Monoclinic Na2ZnTe2 from first principles

Na2ZnTe2 was built from Na2ZnS2 (P21/c) by replacing S by Te.

Structure relaxed by PBE in the program VASP. Also run on that structure: the hybrid HSE06@PBE (GPAW) and MS2 (GPAW). Relaxed separately: the machine-learned potential SevenNet-l3i5.

Computing times, on virtual CPUs of a shared server
Method | k-points | One run
PBE (VASP) | 3×3×3 | not given
MS2 (GPAW) | 3×3×3 | 27 min on 8 CPUs
HSE06@PBE (GPAW) | 2×2×2 | 8.2 min on 8 CPUs
SevenNet-l3i5 | n/a | under 1 s on 1 CPU
One run is the wall time to compute the 20-atom cell from scratch, at fixed geometry with those k-points, plus any analysis of its bands, orbitals and charges, which differs between methods.

Spin-orbit coupling is left out of the properties listed below, though the crystal holds Te.

Property | Method and value
Band gap (eV) | PBE gives 1.69, HSE06@PBE gives 2.43, MS2 gives 2.06
Formation energy (eV/atom) | PBE gives −0.735, SevenNet-l3i5 gives −0.756
Volume per atom (Å³) | PBE gives 30.50, SevenNet-l3i5 gives 30.66
Bulk modulus (GPa) | SevenNet-l3i5 gives 20
Harmonic-mean electron mass (m_e) | PBE gives 0.171
Harmonic-mean hole mass (m_e) | PBE gives 0.45

In PBE the gap is direct; the valence edge is mainly Te p; the conduction edge is mainly Te s and Zn s. Local-orbital LDA in the program SIESTA disagrees on the volume per atom, giving 27.35 Å³. Local-orbital PBEsol in the program CP2K has no result, as its relaxation didn't settle in 14 steps.

At 0 K, SevenNet-l3i5 finds no imaginary vibration in a supercell of 80 atoms.

Monoclinic, P21/c (No. 14), with a = 9.882 Å, b = 7.939 Å, c = 7.778 Å, β = 91.5°
Na 4e (0.326, 0.308, 0.458), 4e (0.058, 0.736, 0.009)
Te 4e (0.602, 0.104, 0.304), 4e (0.143, 0.044, 0.242)
Zn 4e (0.625, 0.411, 0.158)